Computed properties of Y2AlSi (Amm2)

Y2AlSi was built from YSi (Cmcm) by making a 1 + 1 superlattice of Si and Ge (001) planes, then replacing Ge by Al.

Method
VASP relaxed the cell in r2SCAN, with PBE PAW potentials (Al, Si, Y_sv), a 500 eV cutoff, Gaussian smearing of 0.1 eV. That geometry also served for the hybrid HSE06 (VASP). A copy was also relaxed with PBEsol (GPAW) and the machine-learned potential MACE-MPA-0.

Computing times, on virtual CPUs of a shared Intel Xeon server
Method | k-points | One run
r2SCAN (VASP) | 9×8×8 | not given
PBEsol (GPAW) | 9×8×8 | 1.8 min on 2 CPUs
r2SCAN+SOC (VASP) | 9×8×8 | not given
MS1 (VASP) | 9×8×8 | not given
HSE06 (VASP) | 8×8×8 | not given
HSE12 (VASP) | 8×8×8 | not given
MACE-MPA-0 | n/a | under 1 s on 1 CPU
One run is the wall time to compute the 4-atom cell from scratch, at fixed geometry with those k-points, plus any analysis of its bands, orbitals and charges, which differs between methods. HSE06 (VASP) takes its exact exchange from every second k-point along each axis. HSE12 (VASP) takes its exact exchange from every second k-point along each axis.

HSE06 tends to make a metal's bands too wide and its moments too large, so a GGA is often nearer to measurement. The density of states is a broadened average over interpolated bands, and can be 20% or more from the value at the Fermi level itself.

Structure
The crystal is orthorhombic (Amm2). Its primitive cell in POSCAR format:
Y2AlSi
1.0
0 0 -3.9828
1.6297 -4.0298 0
-5.8399 -0.0173 0
Al Si Y
1 1 2
Direct
0.75 0.4281 0.8561
0.25 0.5742 0.1484
0.75 0.1398 0.2797
0.25 0.8579 0.7158

Properties
Property | r2SCAN | HSE06 | PBEsol | MACE-MPA-0
Formation energy (eV/atom) | −0.753 | n/a | −0.714 | −0.688
Volume per atom (Å³) | 23.46 | n/a | 22.77 | 23.37
Bulk modulus (GPa) | 79 | n/a | 81 | 69
Density of states at E_F (states/eV per atom) | 0.62 | 0.50 | 0.69 | n/a
Shear modulus (GPa) | 57 | n/a | 55 | 47
Debye temperature from elasticity (K) | 427 | n/a | 417 | 389
Highest phonon at Γ (cm⁻¹) | n/a | n/a | 358 | 312

It has no band gap in r2SCAN, and the states at the Fermi level are mainly Y d. It has none in HSE06 or HSE12 either.

Stability
At 0 K, PBEsol finds no imaginary vibration at the zone centre.